Relaxed structures: ScAl4N5

In ScAl4N5, one N atom in 15 (site 4 of 5) was replaced by C, O or Si. All runs used one cell of 30 atoms, in which the atoms and the lattice relaxed.

C substituting for N (site 4 of 5) in ScAl4N5 (Cm), 1 in 15, spin-polarized, relaxed in r2SCAN:
30
Lattice="5.2214 -4.7579 -0.0123 5.2214 4.7579 -0.0123 -3.813 0 6.8197" pbc="T T T"
Al 5.259 -1.592 0.016
Al 0.037 0.006 0.028
Al 5.244 1.586 0.116
N 5.749 -3.172 0.991
N 5.75 -0.019 1.016
N 5.75 3.19 1.016
Al 2.396 -1.594 1.416
Al 7.618 0.008 1.404
Al 2.381 1.586 1.449
N 2.855 -3.172 2.411
N 2.86 -0.022 2.392
N 2.86 3.194 2.392
Al 4.762 -3.172 2.634
Al 4.751 -0.006 2.639
Al 4.751 3.177 2.639
N 5.232 -1.583 3.574
N 0.011 -0.003 3.586
N 5.225 1.586 3.577
Al 1.843 -3.172 4.043
Al 1.854 -0.078 4.004
Al 1.854 3.25 4.004
N 2.221 -1.618 5.078
N 7.442 0.032 5.066
C 2.102 1.586 5.068
Sc 4.286 -1.595 5.446
Sc 4.225 1.586 5.43
Sc -0.935 0.009 5.459
N -0.43 -1.599 6.629
N 4.791 0.013 6.617
N -0.436 1.586 6.675

C substituting for N (site 4 of 5) in ScAl4N5 (Cm), 1 in 15, spin-polarized, relaxed in PBEsol:
30
Lattice="5.2191 -4.76 -0.0131 5.2191 4.76 -0.0131 -3.8125 0 6.8218" pbc="T T T"
Al 5.257 -1.593 0.013
Al 0.038 0.006 0.026
Al 5.241 1.587 0.114
N 5.743 -3.173 0.991
N 5.744 -0.02 1.016
N 5.744 3.193 1.016
Al 2.394 -1.596 1.412
Al 7.614 0.009 1.398
Al 2.378 1.587 1.45
N 2.852 -3.173 2.41
N 2.858 -0.022 2.389
N 2.858 3.196 2.389
Al 4.759 -3.173 2.636
Al 4.748 -0.004 2.643
Al 4.748 3.177 2.643
N 5.226 -1.584 3.581
N 0.007 -0.003 3.594
N 5.219 1.587 3.588
Al 1.846 -3.173 4.047
Al 1.858 -0.078 4.008
Al 1.858 3.251 4.008
N 2.233 -1.619 5.082
N 7.452 0.033 5.069
C 2.095 1.587 5.069
Sc 4.288 -1.596 5.446
Sc 4.213 1.587 5.429
Sc -0.931 0.009 5.459
N -0.436 -1.601 6.618
N 4.783 0.014 6.605
N -0.444 1.587 6.669

O substituting for N (site 4 of 5) in ScAl4N5 (Cm), 1 in 15, spin-polarized, relaxed in PBEsol (doubtful):
30
Lattice="5.2676 -4.7299 -0.0146 5.2676 4.7299 -0.0146 -3.8498 0 6.7274" pbc="T T T"
Al 5.291 -1.581 0.016
Al 0.023 0.005 0.03
Al 5.255 1.577 0.071
N 5.811 -3.153 0.964
N 5.811 0.006 0.96
N 5.811 3.147 0.96
Al 2.414 -1.581 1.41
Al 7.681 0.005 1.395
Al 2.406 1.577 1.394
N 2.881 -3.153 2.394
N 2.886 0.011 2.392
N 2.886 3.142 2.392
Al 4.793 -3.153 2.585
Al 4.801 0.001 2.608
Al 4.801 3.152 2.608
N 5.301 -1.588 3.523
N 0.034 0.011 3.538
N 5.29 1.577 3.544
Al 1.86 -3.153 4.005
Al 1.845 -0.052 3.964
Al 1.845 3.205 3.964
N 2.225 -1.562 5.015
N 7.493 -0.015 5
O 2.164 1.577 5.004
Sc 4.288 -1.566 5.349
Sc -0.98 -0.01 5.364
Sc 4.278 1.577 5.36
N -0.433 -1.591 6.55
N 4.834 0.014 6.535
N -0.425 1.577 6.536

Si substituting for N (site 4 of 5) in ScAl4N5 (Cm), 1 in 15, spin-polarized, relaxed in r2SCAN:
30
Lattice="5.2291 -4.8306 -0.0265 5.2291 4.8306 -0.0265 -3.8372 0 6.9961" pbc="T T T"
Al 5.284 -1.585 0.047
Al 0.055 -0.025 0.074
Al 5.14 1.61 0.334
N 5.714 -3.22 1.021
N 5.73 -0.044 1.092
N 5.73 3.264 1.092
Al 2.391 -1.638 1.391
Al 7.62 0.028 1.365
Al 2.331 1.61 1.496
N 2.864 -3.22 2.411
N 2.816 -0.066 2.38
N 2.816 3.286 2.38
Al 4.761 -3.22 2.696
Al 4.694 -0.022 2.703
Al 4.694 3.242 2.703
N 5.256 1.61 3.522
N 5.179 -1.593 3.658
N -0.05 -0.017 3.685
Al 1.877 -3.22 4.038
Al 1.817 -0.274 3.983
Al 1.817 3.495 3.983
N 2.147 -1.737 5.19
N 7.376 0.126 5.163
Si 2.257 1.61 5.24
Sc 4.259 -1.616 5.588
Sc -0.97 0.006 5.614
Sc 4.741 1.61 5.565
N -0.421 -1.572 6.814
N 4.808 -0.038 6.788
N -0.538 1.61 6.883

Si substituting for N (site 4 of 5) in ScAl4N5 (Cm), 1 in 15, spin-polarized, relaxed in PBEsol:
30
Lattice="5.2277 -4.8285 -0.0281 5.2277 4.8285 -0.0281 -3.8383 0 6.9941" pbc="T T T"
Al 5.285 -1.581 0.044
Al 0.057 -0.029 0.072
Al 5.13 1.609 0.337
N 5.707 -3.219 1.016
N 5.724 -0.045 1.094
N 5.724 3.264 1.094
Al 2.388 -1.641 1.383
Al 7.616 0.031 1.354
Al 2.327 1.609 1.492
N 2.864 -3.219 2.405
N 2.81 -0.064 2.374
N 2.81 3.283 2.374
Al 4.761 -3.219 2.696
Al 4.687 -0.022 2.708
Al 4.687 3.241 2.708
N 5.253 1.61 3.521
N 5.171 -1.597 3.667
N -0.057 -0.012 3.695
Al 1.882 -3.219 4.032
Al 1.815 -0.275 3.982
Al 1.815 3.494 3.982
N 2.149 -1.736 5.191
N 7.376 0.127 5.163
Si 2.282 1.609 5.248
Sc 4.252 -1.614 5.582
Sc -0.975 0.004 5.61
Sc 4.769 1.609 5.561
N -0.427 -1.567 6.8
N 4.8 -0.042 6.772
N -0.549 1.609 6.865
